Crystal record: Hf4S5Te3 (Cm)

This crystal was built from Sn4S5Te3 (Cm; itself made from SnS2 by substitution) by replacing Sn by Hf.

Method
GPAW relaxed the cell in PBEsol, with GPAW's PBE PAW data sets, plane waves to 550 eV, Gaussian smearing of 0.1 eV. A copy was also relaxed with the machine-learned potential PET-OMat-S.

Computing times, on virtual CPUs of a shared server
Method | k-points | One run
PBEsol (GPAW) | 5×5×5 | 3.6 min on 6 CPUs
r2SCAN (VASP) | 5×5×5 | not given
HSE06 (VASP) | 3×3×3 | not given
PET-OMat-S | n/a | under 1 s on 1 CPU
One run is the wall time to compute the 12-atom cell from scratch, at fixed geometry with those k-points, plus any analysis of its bands, orbitals and charges, which differs between methods.

The formation energy's elemental references include the S8 molecule.

Properties
Formation energy (eV/atom): PBEsol gives −1.281, PET-OMat-S gives −1.275
Volume per atom (Å³): PBEsol gives 24.85, PET-OMat-S gives 26.40
Bulk modulus (GPa): PET-OMat-S gives 38

It has no band gap in PBEsol.

Stability
At 0 K, PET-OMat-S finds no imaginary vibration at the zone centre.

Structure
The crystal is monoclinic, Cm (No. 8), with a = 12.762 Å, b = 7.528 Å, c = 7.604 Å, β = 125.3°. Its sites are S 2a (0.6228, 0, 0.846), 2a (0.6249, 0, 0.389), 2a (0.1371, 0, 0.409), 4b (0.3762, 0.235, 0.874); Hf 2a (0.3856, 0, 0.120), 4b (0.1336, 0.256, 0.625), 2a (0.3797, 0, 0.643); Te 4b (0.3600, 0.272, 0.355), 2a (0.1102, 0, 0.885).